Relaxed structures: La2YSb2

One point defect at a time was put into La2YSb2: Sb vacancy; La vacancy; C interstitial. The perfect cell has 30 atoms. Its lattice was held, and the atoms relaxed.

A neutral Sb vacancy in La2YSb2 (P4/mbm), 30-atom cell, relaxed in r2SCAN:
{"group": "Amm2", "cell": {"a": 13.332, "b": 11.98, "c": 11.98}, "sites": [["La", "2b", 0.5, 0, 0.3482], ["La", "2b", 0.5, 0, 0.6526], ["La", "4c", 0.1637, 0, 0.6548], ["La", "4c", 0.1646, 0, 0.3478], ["La", "4e", 0.5, 0.1524, 0.9996], ["La", "8f", 0.1679, 0.1525, 0.0001], ["Sb", "2a", 0, 0, 0.1447], ["Sb", "4c", 0.3322, 0, 0.8461], ["Sb", "4c", 0.333, 0, 0.1542], ["Sb", "4d", 0, 0.1544, 0.5001], ["Sb", "8f", 0.3324, 0.153, 0.501], ["Y", "4d", 0, 0.2479, 0.2478], ["Y", "8f", 0.33, 0.2499, 0.2499]]}

A neutral Sb vacancy in La2YSb2 (P4/mbm), 30-atom cell, relaxed in PBEsol:
{"group": "Amm2", "cell": {"a": 13.143, "b": 11.76, "c": 11.76}, "sites": [["La", "2b", 0.5, 0, 0.3455], ["La", "2b", 0.5, 0, 0.6548], ["La", "4c", 0.1638, 0, 0.6577], ["La", "4c", 0.1644, 0, 0.3452], ["La", "4e", 0.5, 0.1554, 0.9999], ["La", "8f", 0.167, 0.1546, 0.9998], ["Sb", "2a", 0, 0, 0.1417], ["Sb", "4c", 0.3327, 0, 0.1499], ["Sb", "4c", 0.3328, 0, 0.8502], ["Sb", "4d", 0, 0.1502, 0.5005], ["Sb", "8f", 0.3318, 0.1488, 0.5012], ["Y", "4d", 0, 0.248, 0.2484], ["Y", "8f", 0.3299, 0.2498, 0.25]]}

A neutral La vacancy in La2YSb2 (P4/mbm), 30-atom cell, relaxed in r2SCAN:
{"group": "Amm2", "cell": {"a": 13.332, "b": 11.98, "c": 11.98}, "sites": [["La", "2a", 0, 0, 0.3758], ["La", "4c", 0.3303, 0, 0.6494], ["La", "4c", 0.3318, 0, 0.349], ["La", "4d", 0, 0.1487, 0.0006], ["La", "8f", 0.3323, 0.1476, 0.9996], ["Sb", "2b", 0.5, 0, 0.156], ["Sb", "2b", 0.5, 0, 0.8417], ["Sb", "4c", 0.1618, 0, 0.1605], ["Sb", "4c", 0.1624, 0, 0.8398], ["Sb", "4e", 0.5, 0.1565, 0.4985], ["Sb", "8f", 0.1705, 0.1593, 0.4972], ["Y", "4e", 0.5, 0.2495, 0.7488], ["Y", "8f", 0.1613, 0.246, 0.748]]}

A neutral La vacancy in La2YSb2 (P4/mbm), 30-atom cell, relaxed in PBEsol:
{"group": "Amm2", "cell": {"a": 13.143, "b": 11.76, "c": 11.76}, "sites": [["La", "2a", 0, 0, 0.3693], ["La", "4c", 0.3313, 0, 0.6523], ["La", "4c", 0.3325, 0, 0.3473], ["La", "4d", 0, 0.1512, 0.0011], ["La", "8f", 0.3322, 0.15, 0.9997], ["Sb", "2b", 0.5, 0, 0.1521], ["Sb", "2b", 0.5, 0, 0.8464], ["Sb", "4c", 0.1605, 0, 0.8417], ["Sb", "4c", 0.1624, 0, 0.1563], ["Sb", "4e", 0.5, 0.1527, 0.4992], ["Sb", "8f", 0.17, 0.1546, 0.4978], ["Y", "4e", 0.5, 0.2497, 0.7493], ["Y", "8f", 0.1616, 0.2466, 0.7485]]}

A neutral C interstitial in La2YSb2 (P4/mbm), 30-atom cell, relaxed in r2SCAN:
31
Lattice="8.4712 0 0 0 8.4712 0 0 0 13.3322" pbc="T T T"
C 0.135 0.354 0
La 2.605 1.213 0
La 7.371 2.649 0
La 1.25 5.634 0
La 5.602 7.309 0
Y 4.259 4.252 2.213
Sb 7.16 5.538 2.22
Sb 2.988 7.163 2.249
Y 0 0.007 2.269
Sb 5.5 1.346 2.273
Sb 1.355 3.048 2.313
La 2.976 1.309 4.463
La 7.203 3.007 4.456
La 1.297 5.564 4.469
La 5.525 7.209 4.456
Y 0.017 0.045 6.666
Sb 5.566 1.341 6.666
Sb 1.324 2.97 6.666
Y 4.256 4.268 6.666
Sb 7.179 5.586 6.666
Sb 2.951 7.2 6.666
La 2.976 1.309 8.869
La 7.203 3.007 8.876
La 1.297 5.564 8.863
La 5.525 7.209 8.876
Sb 1.355 3.048 11.02
Y 0 0.007 11.063
Sb 5.5 1.346 11.059
Y 4.259 4.252 11.119
Sb 7.16 5.538 11.112
Sb 2.988 7.163 11.084

A neutral C interstitial in La2YSb2 (P4/mbm), 30-atom cell, relaxed in PBEsol:
31
Lattice="8.3154 0 0 0 8.3154 0 0 0 13.1432" pbc="T T T"
C 0.109 0.28 0
La 2.583 1.204 0
La 7.206 2.616 0
La 1.225 5.592 0
La 5.564 7.167 0
Sb 5.362 1.295 2.234
Y 4.174 4.177 2.179
Sb 7.059 5.392 2.199
Sb 2.972 7.068 2.222
Y 0.002 0.009 2.27
Sb 1.291 3.015 2.264
La 2.896 1.314 4.406
La 7.045 2.922 4.399
La 1.297 5.482 4.411
La 5.451 7.059 4.399
Y 0.016 0.039 6.572
Sb 5.424 1.28 6.572
Sb 1.26 2.95 6.572
Y 4.174 4.19 6.572
Sb 7.082 5.443 6.572
Sb 2.934 7.105 6.572
La 2.896 1.314 8.738
La 7.045 2.922 8.744
La 1.297 5.482 8.733
La 5.451 7.059 8.744
Y 0.002 0.009 10.873
Sb 5.362 1.295 10.909
Sb 1.291 3.015 10.879
Sb 7.059 5.392 10.944
Sb 2.972 7.068 10.921
Y 4.174 4.177 10.964
